Relaxed structures: Ga4PAs2Sb

A uniaxial stress strained Ga4PAs2Sb along [010]. Positive strain is tensile. Indices refer to the conventional cell of the ordered crystal (Amm2). On the tetragonal axes of the simpler crystal in which P and Sb aren't told apart, [010] is of the type <100>. The atoms and the rest of the lattice relaxed, so that the only stress is the imposed one.

Ga4PAs2Sb (Amm2), -2% uniaxial strain along [010], relaxed in PBE (VASP):
{"group": "Amm2", "cell": {"a": 4.11, "b": 8.064, "c": 11.715}, "sites": [["As", "4d", 0, 0.2487, 0.3741], ["Ga", "2a", 0, 0, 0.507], ["Ga", "2a", 0, 0, 0.99], ["Ga", "4e", 0.5, 0.2359, 0.7523], ["P", "2b", 0.5, 0, 0.626], ["Sb", "2b", 0.5, 0, 0.1242]]}

Ga4PAs2Sb (Amm2), -1% uniaxial strain along [010], relaxed in PBE (VASP):
{"group": "Amm2", "cell": {"a": 4.108, "b": 8.146, "c": 11.667}, "sites": [["As", "4d", 0, 0.2492, 0.3745], ["Ga", "2a", 0, 0, 0.5066], ["Ga", "2a", 0, 0, 0.9897], ["Ga", "4e", 0.5, 0.2358, 0.752], ["P", "2b", 0.5, 0, 0.6261], ["Sb", "2b", 0.5, 0, 0.1248]]}

Ga4PAs2Sb (Amm2), +1% uniaxial strain along [010], relaxed in PBE (VASP):
{"group": "Amm2", "cell": {"a": 4.106, "b": 8.311, "c": 11.57}, "sites": [["As", "4d", 0, 0.2498, 0.8751], ["Ga", "2a", 0, 0, 0.5055], ["Ga", "2a", 0, 0, 0.9895], ["Ga", "4e", 0.5, 0.2354, 0.7512], ["P", "2b", 0.5, 0, 0.6261], ["Sb", "2b", 0.5, 0, 0.1262]]}

Ga4PAs2Sb (Amm2), +2% uniaxial strain along [010], relaxed in PBE (VASP):
{"group": "Amm2", "cell": {"a": 4.105, "b": 8.393, "c": 11.521}, "sites": [["As", "4d", 0, 0.2492, 0.8753], ["Ga", "2a", 0, 0, 0.505], ["Ga", "2a", 0, 0, 0.9895], ["Ga", "4e", 0.5, 0.2351, 0.7509], ["P", "2b", 0.5, 0, 0.6261], ["Sb", "2b", 0.5, 0, 0.1269]]}

Ga4PAs2Sb (Amm2), +2% uniaxial strain along [010], other dimensions held, relaxed in PBE (VASP):
{"group": "Amm2", "cell": {"a": 4.107, "b": 8.393, "c": 11.619}, "sites": [["As", "4d", 0, 0.2492, 0.8753], ["Ga", "2a", 0, 0, 0.5052], ["Ga", "2a", 0, 0, 0.9894], ["Ga", "4e", 0.5, 0.2354, 0.7509], ["P", "2b", 0.5, 0, 0.6263], ["Sb", "2b", 0.5, 0, 0.1266]]}
